Trigonal PbCd2SSe2 from first principles

The starting structure is that of CdSe (Fm-3m), with 1/3 of the Cd replaced by Pb and 1/3 of the Se replaced by S in one ordered arrangement.

Method
The geometry is from PBE (our DFT code, 420 eV cutoff) under symmetry constraints. Single-point runs followed with the hybrid PBE0@PBE (GPAW). Values from the machine-learned potential PET-MAD-S 1.6 follow a separate relaxation.

Computing times, on virtual CPUs of a shared Intel Xeon (Granite Rapids) server
Method | k-points | One run
PBE (our DFT code) | 7×7×3 | not given
GLLB-SC (GPAW) | 7×7×3 | 1.7 min on 1 CPU
PBE0@PBE (GPAW) | 4×4×2 | 1.7 min on 2 CPUs
PET-MAD-S 1.6 | n/a | under 1 s on 1 CPU
One run is the wall time to compute the 6-atom cell from scratch, at fixed geometry with those k-points, plus any analysis of its bands, orbitals and charges, which differs between methods.

The PBE0@PBE k-mesh misses a band edge, which was reached by a step of 0.20 eV along the PBE bands. Spin-orbit coupling is left out of the properties listed below, though the crystal holds Pb. The formation energy's elemental references include the S8 molecule.

Properties
Method | Band gap (eV) | Formation energy (eV/atom) | Volume per atom (Å³) | Bulk modulus (GPa)
PBE | 0.23 | −0.508 | 24.57 | 58
PBE0@PBE | 1.36 | n/a | n/a | n/a
PET-MAD-S 1.6 | n/a | −0.675 | 23.98 | 63

Stability
At 0 K, PBE finds a vibration that is very soft or unstable, though PBE in the program VASP finds no imaginary vibration at the zone centre.

Structure
data_PbCd2SSe2
_symmetry_space_group_name_H-M 'P-3m1'
_symmetry_Int_Tables_number 164
_cell_length_a 4.105
_cell_length_b 4.105
_cell_length_c 10.102
_cell_angle_alpha 90
_cell_angle_beta 90
_cell_angle_gamma 120
loop_
_atom_site_label
_atom_site_fract_x
_atom_site_fract_y
_atom_site_fract_z
S1 0 0 0.5
Se1 0.6667 0.3333 0.1922
Cd1 0.3333 0.6667 0.3499
Pb1 0 0 0

Cd has 3 S at 2.81 and 3 Se at 2.86 Å; Pb has 6 Se at 3.06 Å.